Relaxed structures: Nb2OC

One point defect at a time was put into Nb2OC: O vacancy; Nb vacancy (next to 4 C and 2 O). The perfect cell has 36 atoms. Its lattice was held, and the atoms relaxed.

A neutral O vacancy in Nb2OC (Imm2), 36-atom cell, relaxed in PBEsol:
{"group": "Imm2", "cell": {"a": 8.769, "b": 8.809, "c": 10.3}, "sites": [["C", "2b", 0, 0.5, 0.8345], ["C", "4c", 0.1659, 0, 0.3348], ["C", "4d", 0, 0.1668, 0.8362], ["C", "8e", 0.1674, 0.3342, 0.3354], ["Nb", "2a", 0, 0, 0.4971], ["Nb", "2b", 0, 0.5, 0.2531], ["Nb", "4c", 0.166, 0, 0.753], ["Nb", "4c", 0.1665, 0.5, 0.9972], ["Nb", "4d", 0, 0.1679, 0.2544], ["Nb", "4d", 0, 0.3333, 0.4967], ["Nb", "8e", 0.1654, 0.1662, 0.9961], ["Nb", "8e", 0.1672, 0.3338, 0.7522], ["O", "4c", 0.1652, 0.5, 0.5787], ["O", "4d", 0, 0.334, 0.0801], ["O", "8e", 0.1659, 0.1662, 0.5813]]}

A neutral Nb vacancy (next to 4 C and 2 O) in Nb2OC (Imm2), 36-atom cell, spin-polarized, relaxed in PBEsol:
{"group": "Imm2", "cell": {"a": 8.769, "b": 8.809, "c": 10.3}, "sites": [["C", "2a", 0, 0, 0.8358], ["C", "4c", 0.1655, 0.5, 0.3349], ["C", "4d", 0, 0.3367, 0.8346], ["C", "8e", 0.1738, 0.1766, 0.3415], ["Nb", "2b", 0, 0.5, 0.4967], ["Nb", "4c", 0.1637, 0, 0.996], ["Nb", "4c", 0.1725, 0.5, 0.7556], ["Nb", "4d", 0, 0.1635, 0.4871], ["Nb", "4d", 0, 0.3251, 0.2528], ["Nb", "8e", 0.1653, 0.3319, 0.9974], ["Nb", "8e", 0.1666, 0.1672, 0.7539], ["O", "2b", 0, 0.5, 0.0805], ["O", "4c", 0.1678, 0, 0.5795], ["O", "4d", 0, 0.1728, 0.0738], ["O", "8e", 0.1683, 0.3376, 0.5803]]}
